TiPtS4 (C2/m)

The starting structure is that of PtS2 (P-3m1), with 1/2 of the Pt replaced by Ti in one ordered arrangement.

PBE+D3(BJ): plane-wave DFT (VASP), gave the structure
r2SCAN+rVV10: meta-GGA DFT (VASP), at the PBE+D3(BJ) geometry

Computing times, on virtual CPUs of a shared server
Method | k-points | One run
PBE+D3(BJ) (VASP) | 12×8×12 | 3.9 min on 2 CPUs
r2SCAN+rVV10 (VASP) | 12×8×12 | 11 min on 4 CPUs
One run is the wall time to compute the 6-atom cell from scratch, at fixed geometry with those k-points, plus any analysis of its bands, orbitals and charges, which differs between methods.

A machine-learned potential finds that this structure, once disturbed, distorts and gains at least 26 meV per atom. Spin-orbit coupling is left out of the properties listed below, though the crystal holds Pt. The formation energy's elemental references include the S8 molecule.

The crystal is monoclinic (C2/m). Its primitive cell in extended XYZ format, in Å:
6
Lattice="0 3.4556 0 -2.8695 0 5.0248 6.2951 -1.7278 0.0536" pbc="T T T"
S 0.762 1.728 1.476
S 2.663 0 3.602
S -0.669 0 4.031
S 4.095 1.728 1.048
Ti -1.435 1.728 2.512
Pt 0 0 0

Ti has 6 S at 2.42 to 2.43 Å; Pt has 6 S at 2.40 to 2.41 Å.

Band gap (eV): PBE+D3(BJ) gives 0.06, r2SCAN+rVV10 gives 0.22
Formation energy (eV/atom): PBE+D3(BJ) gives −0.845
Volume per atom (Å³): PBE+D3(BJ) gives 18.31

The tight-binding model GFN1-xTB has no result, as it relaxes the crystal to another structure.